Relaxed structures: GeSb4Te7

In GeSb4Te7, one Sb atom in 16 (site 2 of 2) was replaced by Pb or Bi. All runs used one cell of 48 atoms, in which the atoms and the lattice relaxed.

Pb substituting for Sb (site 2 of 2) in GeSb4Te7 (P-3m1), 1 in 16, relaxed in rVV10:
{"group": "P3m1", "cell": {"a": 8.743, "c": 23.987}, "sites": [["Ge", "1b", "1/3", "2/3", 0.4978], ["Ge", "3d", 0.3318, 0.1659, 0.5003], ["Pb", "1a", 0, 0, 0.3438], ["Sb", "1a", 0, 0, 0.0842], ["Sb", "1c", "2/3", "1/3", 0.6556], ["Sb", "1c", "2/3", "1/3", 0.9149], ["Sb", "3d", 0.1666, 0.3333, 0.915], ["Sb", "3d", 0.1667, 0.3334, 0.6581], ["Sb", "3d", 0.5001, 0.0003, 0.0839], ["Sb", "3d", 0.5023, 0.0047, 0.3406], ["Te", "1a", 0, 0, 0.5729], ["Te", "1a", 0, 0, 0.8429], ["Te", "1b", "1/3", "2/3", 0.2704], ["Te", "1b", "1/3", "2/3", 0.7302], ["Te", "1b", "1/3", "2/3", 0.9992], ["Te", "1c", "2/3", "1/3", 0.155], ["Te", "1c", "2/3", "1/3", 0.4283], ["Te", "3d", 0.1666, 0.3333, 0.1565], ["Te", "3d", 0.1695, 0.3389, 0.4315], ["Te", "3d", 0.3329, 0.1665, 0.9997], ["Te", "3d", 0.3332, 0.1666, 0.73], ["Te", "3d", 0.3423, 0.1712, 0.2691], ["Te", "3d", 0.5002, 0.0003, 0.8428], ["Te", "3d", 0.5012, 0.0023, 0.5742]]}

Bi substituting for Sb (site 2 of 2) in GeSb4Te7 (P-3m1), 1 in 16, relaxed in rVV10:
{"group": "P3m1", "cell": {"a": 8.764, "c": 23.973}, "sites": [["Bi", "1a", 0, 0, 0.3454], ["Ge", "1b", "1/3", "2/3", 0.5053], ["Ge", "3d", 0.3317, 0.1659, 0.4992], ["Sb", "1a", 0, 0, 0.0841], ["Sb", "1c", "2/3", "1/3", 0.6595], ["Sb", "1c", "2/3", "1/3", 0.9157], ["Sb", "3d", 0.1668, 0.3336, 0.6566], ["Sb", "3d", 0.1668, 0.3337, 0.9155], ["Sb", "3d", 0.5, 0.0001, 0.0835], ["Sb", "3d", 0.5009, 0.0017, 0.3421], ["Te", "1a", 0, 0, 0.5719], ["Te", "1a", 0, 0, 0.8437], ["Te", "1b", "1/3", "2/3", 0.2711], ["Te", "1b", "1/3", "2/3", 0.7284], ["Te", "1b", "1/3", "2/3", 0.9993], ["Te", "1c", "2/3", "1/3", 0.1547], ["Te", "1c", "2/3", "1/3", 0.4284], ["Te", "3d", 0.1667, 0.3334, 0.1559], ["Te", "3d", 0.1679, 0.3358, 0.4294], ["Te", "3d", 0.3324, 0.1662, 0.7291], ["Te", "3d", 0.3331, 0.1665, 0.9997], ["Te", "3d", 0.339, 0.1695, 0.2704], ["Te", "3d", 0.5001, 0.0002, 0.8436], ["Te", "3d", 0.5002, 0.0005, 0.5724]]}
